Relaxed structures: CrPtS4

Biaxial strain was applied to CrPtS4 in the (100) plane. Positive strain is tensile. Indices refer to the conventional cell of the ordered crystal (P2/m). On the hexagonal axes of the simpler crystal in which Cr and Pt aren't told apart, (100) is of the type {0001}. The atoms and the rest of the lattice relaxed, so that the only stress is the imposed one.

CrPtS4 (P2/m), spin-polarized, unstable to distortion according to a learned potential, relaxed in rVV10:
{"group": "P2/m", "cell": {"a": 5.103, "b": 3.549, "c": 6.086, "beta": 90.31}, "sites": [["Cr", "1f", 0, 0.5, 0.5], ["Pt", "1a", 0, 0, 0], ["S", "2m", 0.2537, 0, 0.6611], ["S", "2n", 0.2522, 0.5, 0.1699]]}

CrPtS4 (P2/m), +1% biaxial strain in the (100) plane, spin-polarized, relaxed in rVV10:
{"group": "P2/m", "cell": {"a": 5.05, "b": 3.585, "c": 6.146, "beta": 90.31}, "sites": [["Cr", "1f", 0, 0.5, 0.5], ["Pt", "1a", 0, 0, 0], ["S", "2m", 0.2528, 0, 0.6617], ["S", "2n", 0.251, 0.5, 0.1695]]}

CrPtS4 (P2/m), +2% biaxial strain in the (100) plane, spin-polarized, relaxed in rVV10:
{"group": "P2/m", "cell": {"a": 4.999, "b": 3.62, "c": 6.207, "beta": 90.22}, "sites": [["Cr", "1f", 0, 0.5, 0.5], ["Pt", "1a", 0, 0, 0], ["S", "2m", 0.2517, 0, 0.662], ["S", "2n", 0.2497, 0.5, 0.1687]]}

CrPtS4 (P2/m), +3% biaxial strain in the (100) plane, spin-polarized, relaxed in rVV10:
{"group": "P2/m", "cell": {"a": 4.951, "b": 3.656, "c": 6.268, "beta": 90.23}, "sites": [["Cr", "1f", 0, 0.5, 0.5], ["Pt", "1a", 0, 0, 0], ["S", "2m", 0.2504, 0, 0.6628], ["S", "2n", 0.2483, 0.5, 0.1683]]}

CrPtS4 (P2/m), +3% biaxial strain in the (100) plane, other dimensions held, spin-polarized, relaxed in rVV10:
{"group": "P2/m", "cell": {"a": 5.103, "b": 3.656, "c": 6.268, "beta": 90.32}, "sites": [["Cr", "1f", 0, 0.5, 0.5], ["Pt", "1a", 0, 0, 0], ["S", "2m", 0.2446, 0, 0.6632], ["S", "2n", 0.2428, 0.5, 0.1683]]}
